Relaxed structures: LaAlO3

In LaAlO3, every Al atom was replaced by Sc, Ga or Lu. Each began in the structure of LaAlO3, and the atoms and the lattice relaxed within its symmetry.

LaScO3 (R-3c), unstable to distortion according to a learned potential, relaxed in PBEsol (VASP):
{"group": "R-3c", "cell": {"a": 5.74, "c": 13.746}, "sites": [["La", "6a", 0, 0, 0.25], ["O", "18e", 0, 0.408, 0.25], ["Sc", "6b", 0, 0, 0]]}

LaLuO3 (R-3c), unstable to distortion according to a learned potential, relaxed in PBEsol (VASP):
{"group": "R-3c", "cell": {"a": 5.94, "c": 14.262}, "sites": [["La", "6a", 0, 0, 0.25], ["Lu", "6b", 0, 0, 0], ["O", "18e", 0, 0.3885, 0.25]]}

LaScO3 (R-3c), held on the lattice of LaAlO3, relaxed in PBEsol (VASP):
{"group": "R-3c", "cell": {"a": 5.353, "c": 13.045}, "sites": [["La", "6a", 0, 0, 0.25], ["O", "18e", 0, 0.4173, 0.25], ["Sc", "6b", 0, 0, 0]]}

LaScO3 (R-3c), held on the lattice of LaAlO3, relaxed in r2SCAN (VASP):
{"group": "R-3c", "cell": {"a": 5.362, "c": 13.093}, "sites": [["La", "6a", 0, 0, 0.25], ["O", "18e", 0, 0.4182, 0.25], ["Sc", "6b", 0, 0, 0]]}
